Relaxed structures: YIn2GaN4

In YIn2GaN4, every In atom was replaced by Al or Sc. Each began in the structure of YIn2GaN4, and the atoms and the lattice relaxed within its symmetry.

YIn2GaN4 (Pmm2), relaxed in HSE06 (our DFT code):
{"group": "Pmm2", "cell": {"a": 3.491, "b": 7.139, "c": 4.79}, "sites": [["Ga", "1a", 0, 0, 0.0116], ["In", "2h", 0.5, 0.2329, 0.5011], ["N", "1c", 0.5, 0, 0.7922], ["N", "1d", 0.5, 0.5, 0.7182], ["N", "2g", 0, 0.2259, 0.2377], ["Y", "1b", 0, 0.5, 0.0003]]}

YIn2GaN4 (Pmm2), relaxed in PBEsol (our DFT code):
{"group": "Pmm2", "cell": {"a": 3.487, "b": 7.151, "c": 4.77}, "sites": [["Ga", "1a", 0, 0, 0.0112], ["In", "2h", 0.5, 0.2331, 0.5015], ["N", "1c", 0.5, 0, 0.7934], ["N", "1d", 0.5, 0.5, 0.7191], ["N", "2g", 0, 0.2261, 0.236], ["Y", "1b", 0, 0.5, 0.0015]]}

YIn2GaN4 (Pmm2), relaxed in r2SCAN (our DFT code):
{"group": "Pmm2", "cell": {"a": 3.498, "b": 7.171, "c": 4.786}, "sites": [["Ga", "1a", 0, 0, 0.0118], ["In", "2h", 0.5, 0.2324, 0.5014], ["N", "1c", 0.5, 0, 0.7941], ["N", "1d", 0.5, 0.5, 0.7172], ["N", "2g", 0, 0.2252, 0.2365], ["Y", "1b", 0, 0.5, 0.0011]]}

YIn2GaN4 (Pmm2), relaxed in LDA (VASP):
{"group": "Pmm2", "cell": {"a": 3.457, "b": 7.104, "c": 4.724}, "sites": [["Ga", "1a", 0, 0, 0.0105], ["In", "2h", 0.5, 0.2331, 0.5017], ["N", "1c", 0.5, 0, 0.7935], ["N", "1d", 0.5, 0.5, 0.7182], ["N", "2g", 0, 0.2254, 0.2359], ["Y", "1b", 0, 0.5, 0.0028]]}

YIn2GaN4 (Pmm2), relaxed in r2SCAN+rVV10 (our DFT code):
{"group": "Pmm2", "cell": {"a": 3.491, "b": 7.172, "c": 4.755}, "sites": [["Ga", "1a", 0, 0, 0.0114], ["In", "2h", 0.5, 0.2323, 0.5017], ["N", "1c", 0.5, 0, 0.7943], ["N", "1d", 0.5, 0.5, 0.7163], ["N", "2g", 0, 0.225, 0.2361], ["Y", "1b", 0, 0.5, 0.0023]]}

YAl2GaN4 (Pmm2), relaxed in HSE06 (our DFT code):
{"group": "Pmm2", "cell": {"a": 3.264, "b": 6.652, "c": 4.522}, "sites": [["Al", "2h", 0.5, 0.2338, 0.4994], ["Ga", "1a", 0, 0, 0.008], ["N", "1c", 0.5, 0, 0.7561], ["N", "1d", 0.5, 0.5, 0.6756], ["N", "2g", 0, 0.2245, 0.2794], ["Y", "1b", 0, 0.5, 0.0025]]}

YAl2GaN4 (Pmm2), relaxed in PBEsol (our DFT code):
{"group": "Pmm2", "cell": {"a": 3.266, "b": 6.658, "c": 4.516}, "sites": [["Al", "2h", 0.5, 0.234, 0.4997], ["Ga", "1a", 0, 0, 0.0073], ["N", "1c", 0.5, 0, 0.7562], ["N", "1d", 0.5, 0.5, 0.6763], ["N", "2g", 0, 0.2247, 0.279], ["Y", "1b", 0, 0.5, 0.0028]]}

YAl2GaN4 (Pmm2), relaxed in r2SCAN+rVV10 (our DFT code):
{"group": "Pmm2", "cell": {"a": 3.262, "b": 6.659, "c": 4.509}, "sites": [["Al", "2h", 0.5, 0.2336, 0.4996], ["Ga", "1a", 0, 0, 0.0078], ["N", "1c", 0.5, 0, 0.756], ["N", "1d", 0.5, 0.5, 0.6731], ["N", "2g", 0, 0.2237, 0.2801], ["Y", "1b", 0, 0.5, 0.0036]]}

YSc2GaN4 (Pmm2), relaxed in PBEsol (our DFT code):
{"group": "Pmm2", "cell": {"a": 3.438, "b": 7.039, "c": 4.711}, "sites": [["Ga", "1a", 0, 0, 0.0084], ["N", "1c", 0.5, 0, 0.7801], ["N", "1d", 0.5, 0.5, 0.7037], ["N", "2g", 0, 0.2273, 0.252], ["Sc", "2h", 0.5, 0.2343, 0.5014], ["Y", "1b", 0, 0.5, 0.001]]}

YSc2GaN4 (Pmm2), relaxed in r2SCAN (our DFT code):
{"group": "Pmm2", "cell": {"a": 3.455, "b": 7.077, "c": 4.732}, "sites": [["Ga", "1a", 0, 0, 0.0097], ["N", "1c", 0.5, 0, 0.7816], ["N", "1d", 0.5, 0.5, 0.7029], ["N", "2g", 0, 0.2264, 0.2513], ["Sc", "2h", 0.5, 0.2336, 0.5013], ["Y", "1b", 0, 0.5, 0.0007]]}

YSc2GaN4 (Pmm2), relaxed in LDA (VASP):
{"group": "Pmm2", "cell": {"a": 3.41, "b": 7.012, "c": 4.656}, "sites": [["Ga", "1a", 0, 0, 0.0077], ["N", "1c", 0.5, 0, 0.7812], ["N", "1d", 0.5, 0.5, 0.7029], ["N", "2g", 0, 0.2265, 0.2508], ["Sc", "2h", 0.5, 0.234, 0.502], ["Y", "1b", 0, 0.5, 0.0027]]}

YSc2GaN4 (Pmm2), relaxed in r2SCAN+rVV10 (our DFT code):
{"group": "Pmm2", "cell": {"a": 3.451, "b": 7.09, "c": 4.695}, "sites": [["Ga", "1a", 0, 0, 0.0094], ["N", "1c", 0.5, 0, 0.7818], ["N", "1d", 0.5, 0.5, 0.7018], ["N", "2g", 0, 0.2261, 0.2509], ["Sc", "2h", 0.5, 0.2333, 0.5017], ["Y", "1b", 0, 0.5, 0.0019]]}

YSc2GaN4 (Pmm2), held on the lattice of YIn2GaN4, relaxed in HSE06 (our DFT code):
{"group": "Pmm2", "cell": {"a": 3.491, "b": 7.139, "c": 4.79}, "sites": [["Ga", "1a", 0, 0, 0.011], ["N", "1c", 0.5, 0, 0.779], ["N", "1d", 0.5, 0.5, 0.7055], ["N", "2g", 0, 0.2275, 0.252], ["Sc", "2h", 0.5, 0.2343, 0.5008], ["Y", "1b", 0, 0.5, 0.9988]]}

YSc2GaN4 (Pmm2), held on the lattice of YIn2GaN4, relaxed in PBEsol (our DFT code):
{"group": "Pmm2", "cell": {"a": 3.487, "b": 7.151, "c": 4.77}, "sites": [["Ga", "1a", 0, 0, 0.01], ["N", "1c", 0.5, 0, 0.7779], ["N", "1d", 0.5, 0.5, 0.7053], ["N", "2g", 0, 0.2277, 0.2523], ["Sc", "2h", 0.5, 0.2346, 0.5011], ["Y", "1b", 0, 0.5, 0]]}

YSc2GaN4 (Pmm2), held on the lattice of YIn2GaN4, relaxed in r2SCAN (our DFT code):
{"group": "Pmm2", "cell": {"a": 3.498, "b": 7.172, "c": 4.785}, "sites": [["Ga", "1a", 0, 0, 0.0111], ["N", "1c", 0.5, 0, 0.7797], ["N", "1d", 0.5, 0.5, 0.7044], ["N", "2g", 0, 0.2266, 0.2516], ["Sc", "2h", 0.5, 0.2338, 0.501], ["Y", "1b", 0, 0.5, 0.9996]]}

YSc2GaN4 (Pmm2), held on the lattice of YIn2GaN4, relaxed in r2SCAN+rVV10 (our DFT code):
{"group": "Pmm2", "cell": {"a": 3.491, "b": 7.172, "c": 4.755}, "sites": [["Ga", "1a", 0, 0, 0.0107], ["N", "1c", 0.5, 0, 0.78], ["N", "1d", 0.5, 0.5, 0.7035], ["N", "2g", 0, 0.2264, 0.2512], ["Sc", "2h", 0.5, 0.2336, 0.5013], ["Y", "1b", 0, 0.5, 0.0007]]}
